Crystal record: CaInAsO (P63mc)

This crystal was built from CaAlAsO (P63mc) by replacing Al by In.

How was it computed?
We optimised the atoms and lattice with plane-wave r2SCAN in our DFT code, keeping the symmetry. For comparison we relaxed it with the hybrid HSE06 (VASP), PBEsol (our DFT code) and the machine-learned potential SevenNet-0.

Computing times, on virtual CPUs of a shared AMD EPYC server
Method | k-points | One run
r2SCAN (our DFT code) | 7×7×2 | 37 s on 1 CPU
PBEsol (our DFT code) | 7×7×2 | 24 s on 1 CPU
r2SCAN+D3(BJ)-ATM (our DFT code) | 7×7×2 | 18 s on 1 CPU
MS-PBEl (VASP) | 7×7×2 | not given
TPSSh (VASP) | 5×5×2 | not given
HSE06 (VASP) | 5×5×2 | not given
SevenNet-0 | n/a | under 1 s on 1 CPU
One run is the wall time to compute the 8-atom cell from scratch, at fixed geometry with those k-points, plus any analysis of its bands, orbitals and charges, which differs between methods. Semilocal runs correct the energies, forces and stresses of TPSSh (VASP) and HSE06 (VASP) for a coarse k-mesh, and a single run's time leaves them out.

The HSE06 k-mesh is coarse, which can put its gap about 0.05 eV off.

Where are the atoms?
data_CaInAsO
_symmetry_space_group_name_H-M 'P63mc'
_symmetry_Int_Tables_number 186
_cell_length_a 4.048
_cell_length_b 4.048
_cell_length_c 12.003
_cell_angle_alpha 90
_cell_angle_beta 90
_cell_angle_gamma 120
loop_
_atom_site_label
_atom_site_fract_x
_atom_site_fract_y
_atom_site_fract_z
O1 0 0 0.0486
In1 0 0 0.2228
Ca1 0.6667 0.3333 0.4994
As1 0.3333 0.6667 0.3133

Ca has 3 O at 2.41 Å; In has 3 As at 2.58 and 1 O at 2.09 Å.

What does the calculation predict?
Property | r2SCAN | HSE06 | PBEsol | SevenNet-0
Band gap (eV) | 1.30 | 1.59 | 0.76 | n/a
Formation energy (eV/atom) | −1.629 | −1.529 | −1.443 | −1.410
Volume per atom (Å³) | 21.29 | 21.42 | 20.88 | 22.18
Bulk modulus (GPa) | n/a | n/a | 60 | 43
Harmonic-mean electron mass (m_e) | 0.171 | 0.170 | 0.126 | n/a
Harmonic-mean hole mass (m_e) | 0.25 | 0.24 | 0.20 | n/a
Shear modulus (GPa) | n/a | n/a | 30 | 22
Debye temperature from elasticity (K) | n/a | n/a | 299 | 260
Highest TO phonon at Γ (cm⁻¹) | 564 | n/a | 544 | 414

In r2SCAN the gap is direct; the valence edge is mainly As p.

What is known of its stability?
At 0 K, r2SCAN finds no imaginary vibration at the zone centre.